Relaxed structures: Nb2WMoS8

The amount of Ta in Nb2WMoS8 was varied, by putting it in place of one Nb atom (site 1 of 2) in cells of 48 and 24 atoms. In each cell the atoms and the lattice relaxed.

Ta substituting for Nb (site 1 of 2) in Nb2WMoS8 (P3m1), 12.5% Ta, relaxed in PBE+D3(BJ) (GPAW):
{"group": "P3m1", "cell": {"a": 6.447, "c": 23.96}, "sites": [["Mo", "1c", "2/3", "1/3", 0.375], ["Mo", "3d", 0.1667, 0.3333, 0.3749], ["Nb", "1c", "2/3", "1/3", 0.8748], ["Nb", "3d", 0.1667, 0.3335, 0.8748], ["Nb", "3d", 0.5012, 0.0024, 0.6249], ["S", "1a", 0, 0, 0.3107], ["S", "1a", 0, 0, 0.4393], ["S", "1a", 0, 0, 0.8086], ["S", "1a", 0, 0, 0.9413], ["S", "1c", "2/3", "1/3", 0.0606], ["S", "1c", "2/3", "1/3", 0.1899], ["S", "1c", "2/3", "1/3", 0.5579], ["S", "1c", "2/3", "1/3", 0.6916], ["S", "3d", 0, 0.5, 0.8086], ["S", "3d", 0.0001, 0.5, 0.4393], ["S", "3d", 0.1666, 0.3333, 0.5585], ["S", "3d", 0.1667, 0.3333, 0.1899], ["S", "3d", 0.1667, 0.3333, 0.0606], ["S", "3d", 0.1667, 0.3334, 0.6911], ["S", "3d", 0.5, 0, 0.3107], ["S", "3d", 0.5, 0, 0.9413], ["Ta", "1a", 0, 0, 0.6249], ["W", "1a", 0, 0, 0.1253], ["W", "3d", 0, 0.5, 0.1253]]}

Ta substituting for Nb (site 1 of 2) in Nb2WMoS8 (P3m1), 25% Ta, relaxed in PBE+D3(BJ) (GPAW):
24
Lattice="3.2242 0 0 -1.6121 2.7923 0 0 0 47.91" pbc="T T T"
S 1.612 0.931 1.442
W 0 1.862 2.992
S 1.612 0.931 4.54
S 0 1.862 7.429
Mo 1.612 0.931 8.968
S 0 1.862 10.509
S 1.612 0.931 13.374
Ta 0 1.862 14.973
S 1.612 0.931 16.565
S 0 1.862 19.383
Nb 1.612 0.931 20.97
S 0 1.862 22.563
S 1.612 0.931 25.419
W 0 1.862 26.969
S 1.612 0.931 28.517
S 0 1.862 31.404
Mo 1.612 0.931 32.943
S 0 1.862 34.484
S 1.612 0.931 37.328
Nb 0 1.862 38.921
S 1.612 0.931 40.509
S 0 1.862 43.317
Nb 1.612 0.931 44.903
S 0 1.862 46.498
